Computed properties of Cs2PbSnBr2Cl4 (I4/mmm)

This crystal was modelled from Cs2PbSnBr6 (Fm-3m; itself made from CsPbBr3 by substitution) by replacing 66.7% of the Br by Cl in an ordered pattern.

We optimised the atoms and lattice with plane-wave r2SCAN in VASP, keeping the symmetry. We then ran the hybrid PBE0@PBE (GPAW) on the result. For comparison we relaxed it with PBEsol (GPAW) and the machine-learned potential PET-MAD-S 1.6.

Computing times, on virtual CPUs of a shared Intel Xeon server
Method | k-points | One run
r2SCAN (VASP) | 4×4×4 | not given
r2SCAN (GPAW) | 4×4×4 | 5.2 min on 8 CPUs
PBEsol (GPAW) | 4×4×4 | 3.9 min on 2 CPUs
MS2 (GPAW) | 4×4×4 | 11 min on 2 CPUs
PBE0@PBE (GPAW) | 2×2×2 | 91 s on 4 CPUs
PET-MAD-S 1.6 | n/a | under 1 s on 1 CPU
One run is the wall time to compute the 10-atom cell from scratch, at fixed geometry with those k-points, plus any analysis of its bands, orbitals and charges, which differs between methods.

A machine-learned potential finds that this structure, once disturbed, distorts and gains at least 10 meV per atom. Spin-orbit coupling is left out of the properties listed below, though the crystal holds Pb. The formation energy's elemental references include the Br2 molecule.

Property | r2SCAN | PBE0@PBE | PBEsol | PET-MAD-S 1.6
Band gap (eV) | 1.35 | 2.26 | 0.79 | n/a
Formation energy (eV/atom) | −1.633 | n/a | −1.481 | −1.656
Volume per atom (Å³) | 37.17 | n/a | 35.94 | 37.23
Harmonic-mean electron mass (m_e) | 0.191 | n/a | 0.142 | n/a
Harmonic-mean hole mass (m_e) | 0.14 | n/a | 0.10 | n/a

In r2SCAN the gap is direct; the valence edge is mainly Cl p, Sn s and Br p; the conduction edge is mainly Sn p and Pb p.

At 0 K, PET-MAD-S 1.6 finds it unstable, with imaginary vibration at the zone centre (down to 52i cm⁻¹).

Tetragonal, I4/mmm (No. 139), with a = 7.940 Å, c = 11.792 Å
Cl 8h (0.253, 0.253, 0)
Br 4e (0, 0, 0.2522)
Sn 2b (0, 0, 1/2)
Cs 4d (0, 1/2, 1/4)
Pb 2a (0, 0, 0)

Sn has 2 Br at 2.92 and 4 Cl at 2.77 Å; Pb has 2 Br at 2.97 and 4 Cl at 2.84 Å.